Relaxed structures: BN

In BN, one B atom in 18 (site 2 of 2) was replaced by Si or Ge. All runs used one cell of 36 atoms, in which the atoms and the lattice relaxed.

Si substituting for B (site 2 of 2) in BN (P-6m2), 1 in 18, relaxed in rev-vdW-DF2 (VASP):
{"group": "R3m", "cell": {"a": 7.579, "c": 19.025}, "sites": [["B", "3a", 0, 0, 0.2777], ["B", "3a", 0, 0, 0.9343], ["B", "9b", 0.2202, 0.4403, 0.4402], ["B", "9b", 0.2212, 0.1106, 0.111], ["B", "9b", 0.222, 0.111, 0.4467], ["B", "18c", 0.0005, 0.3382, 0.6108], ["N", "3a", 0, 0, 0.1112], ["N", "3a", 0, 0, 0.4472], ["N", "3a", 0, 0, 0.7482], ["N", "9b", 0.0934, 0.5467, 0.2859], ["N", "9b", 0.1107, 0.5554, 0.6037], ["N", "9b", 0.111, 0.2221, 0.2787], ["N", "18c", 0, 0.3328, 0.7781], ["Si", "3a", 0, 0, 0.6495]]}

Ge substituting for B (site 2 of 2) in BN (P-6m2), 1 in 18, spin-polarized, relaxed in rev-vdW-DF2 (VASP):
{"group": "R3m", "cell": {"a": 7.585, "c": 21.327}, "sites": [["B", "3a", 0, 0, 0.0713], ["B", "3a", 0, 0, 0.728], ["B", "9b", 0.1105, 0.5553, 0.8814], ["B", "9b", 0.1109, 0.2219, 0.5511], ["B", "9b", 0.1111, 0.5555, 0.5508], ["B", "18c", 0.0048, 0.3344, 0.7304], ["Ge", "3a", 0, 0, 0.3508], ["N", "3a", 0, 0, 0.2113], ["N", "3a", 0, 0, 0.5516], ["N", "3a", 0, 0, 0.8849], ["N", "9b", 0.2115, 0.4231, 0.0571], ["N", "9b", 0.2221, 0.111, 0.7276], ["N", "9b", 0.2222, 0.1111, 0.071], ["N", "18c", 0, 0.3334, 0.8838]]}
